Relaxed structures: AuSbS2

A uniaxial stress strained AuSbS2 along [110]. Positive strain is tensile. Indices refer to the conventional cell of the ordered crystal (P4mm). The atoms and the rest of the lattice relaxed, so that the only stress is the imposed one.

AuSbS2 (P4mm), relaxed in PBE+D3(BJ) (VASP):
{"group": "P4mm", "cell": {"a": 4.888, "c": 3.604}, "sites": [["Au", "1b", 0.5, 0.5, 0.1194], ["S", "2c", 0, 0.5, 0.0651], ["Sb", "1a", 0, 0, 0.7504]]}

AuSbS2 (P4mm), -1.2% uniaxial strain along [110], relaxed in PBE+D3(BJ) (VASP):
{"group": "Cmm2", "cell": {"a": 6.83, "b": 6.947, "c": 3.615}, "sites": [["Au", "2b", 0, 0.5, 0.8787], ["S", "4c", 0.25, 0.25, 0.9348], ["Sb", "2a", 0, 0, 0.2517]]}

AuSbS2 (P4mm), +1.2% uniaxial strain along [110], relaxed in PBE+D3(BJ) (VASP):
{"group": "Cmm2", "cell": {"a": 6.881, "b": 6.996, "c": 3.591}, "sites": [["Au", "2b", 0, 0.5, 0.1172], ["S", "4c", 0.25, 0.25, 0.0651], ["Sb", "2a", 0, 0, 0.7526]]}

AuSbS2 (P4mm), +2.4% uniaxial strain along [110], relaxed in PBE+D3(BJ) (VASP):
{"group": "Cmm2", "cell": {"a": 6.849, "b": 7.079, "c": 3.58}, "sites": [["Au", "2b", 0, 0.5, 0.1151], ["S", "4c", 0.25, 0.25, 0.0651], ["Sb", "2a", 0, 0, 0.7548]]}

AuSbS2 (P4mm), +2.4% uniaxial strain along [110], other dimensions held, relaxed in PBE+D3(BJ) (VASP):
{"group": "Cmm2", "cell": {"a": 6.913, "b": 7.079, "c": 3.603}, "sites": [["Au", "2b", 0, 0.5, 0.1112], ["S", "4c", 0.25, 0.25, 0.0645], ["Sb", "2a", 0, 0, 0.7598]]}
